Relaxed structures: ZrV2CN2

The amount of S in ZrV2CN2 was varied, by putting it in place of one N atom (next to 3 V and 3 Zr) in cells of 24 and 12 atoms. In each cell the atoms and the lattice relaxed.

ZrV2CN2 (P3m1), relaxed in r2SCAN (our DFT code):
{"group": "P3m1", "cell": {"a": 3.053, "c": 7.381}, "sites": [["C", "1b", "1/3", "2/3", 0.3581], ["N", "1a", 0, 0, 0.9767], ["N", "1c", "2/3", "1/3", 0.6717], ["V", "1a", 0, 0, 0.5094], ["V", "1b", "1/3", "2/3", 0.8171], ["Zr", "1c", "2/3", "1/3", 0.167]]}

ZrV2CN2 (P3m1), relaxed in rSCAN (VASP):
{"group": "P3m1", "cell": {"a": 3.049, "c": 7.375}, "sites": [["C", "1b", "1/3", "2/3", 0.3584], ["N", "1a", 0, 0, 0.9764], ["N", "1c", "2/3", "1/3", 0.6717], ["V", "1a", 0, 0, 0.5092], ["V", "1b", "1/3", "2/3", 0.8171], ["Zr", "1c", "2/3", "1/3", 0.1671]]}

S substituting for N (next to 3 V and 3 Zr) in ZrV2CN2 (P3m1), 12.5% S, relaxed in r2SCAN (our DFT code):
{"group": "P3m1", "cell": {"a": 6.192, "c": 7.588}, "sites": [["C", "1c", "2/3", "1/3", 0.3533], ["C", "3d", 0.1636, 0.3272, 0.3613], ["N", "1b", "1/3", "2/3", 0.6461], ["N", "3d", 0.006, 0.503, 0.9838], ["N", "3d", 0.3417, 0.1708, 0.6706], ["S", "1a", 0, 0, 0.9507], ["V", "1a", 0, 0, 0.5081], ["V", "1c", "2/3", "1/3", 0.7897], ["V", "3d", 0.2013, 0.4026, 0.8254], ["V", "3d", 0.5123, 0.0245, 0.502], ["Zr", "1b", "1/3", "2/3", 0.1878], ["Zr", "3d", 0.3431, 0.1716, 0.1782]]}

S substituting for N (next to 3 V and 3 Zr) in ZrV2CN2 (P3m1), 12.5% S, relaxed in PBEsol (our DFT code):
{"group": "P3m1", "cell": {"a": 6.137, "c": 7.505}, "sites": [["C", "1c", "2/3", "1/3", 0.3563], ["C", "3d", 0.1642, 0.3285, 0.3622], ["N", "1b", "1/3", "2/3", 0.6442], ["N", "3d", 0.0041, 0.502, 0.9812], ["N", "3d", 0.3372, 0.1686, 0.6726], ["S", "1a", 0, 0, 0.9491], ["V", "1a", 0, 0, 0.5105], ["V", "1c", "2/3", "1/3", 0.7962], ["V", "3d", 0.1986, 0.3972, 0.8221], ["V", "3d", 0.5102, 0.0204, 0.5047], ["Zr", "1b", "1/3", "2/3", 0.1819], ["Zr", "3d", 0.3428, 0.1714, 0.1777]]}

S substituting for N (next to 3 V and 3 Zr) in ZrV2CN2 (P3m1), 25% S, relaxed in r2SCAN (our DFT code):
12
Lattice="2.6899 0 -1.553 -2.6899 0 -1.553 0 15.5845 0" pbc="T T T"
Zr 0.897 1.756 -1.553
C -0.897 3.099 -1.553
N 0.897 5.404 -1.553
V -0.897 6.51 -1.553
Zr 0.897 9.024 -1.553
C -0.897 10.411 -1.553
N 0.897 12.778 -1.553
V -0.897 13.572 -1.553
V 0 4.155 0
N 0 7.646 0
V 0 11.53 0
S 0 15.413 0

S substituting for N (next to 3 V and 3 Zr) in ZrV2CN2 (P3m1), 25% S, relaxed in PBEsol (our DFT code):
12
Lattice="2.659 0 -1.5352 -2.659 0 -1.5352 0 15.5471 0" pbc="T T T"
Zr 0.886 1.757 -1.535
C -0.886 3.109 -1.535
N 0.886 5.387 -1.535
V -0.886 6.512 -1.535
Zr 0.886 8.987 -1.535
C -0.886 10.387 -1.535
N 0.886 12.724 -1.535
V -0.886 13.551 -1.535
V 0 4.161 0
N 0 7.611 0
V 0 11.505 0
S 0 15.367 0

S substituting for N (next to 3 V and 3 Zr) in ZrV2CN2 (P3m1), 25% S, relaxed in rSCAN (VASP):
12
Lattice="2.6855 0 -1.5505 -2.6855 0 -1.5505 0 15.5734 0" pbc="T T T"
Zr 0.895 1.755 -1.55
C -0.895 3.1 -1.55
N 0.895 5.399 -1.55
V -0.895 6.507 -1.55
Zr 0.895 9.015 -1.55
C -0.895 10.404 -1.55
N 0.895 12.765 -1.55
V -0.895 13.567 -1.55
V 0 4.153 0
N 0 7.636 0
V 0 11.522 0
S 0 15.402 0
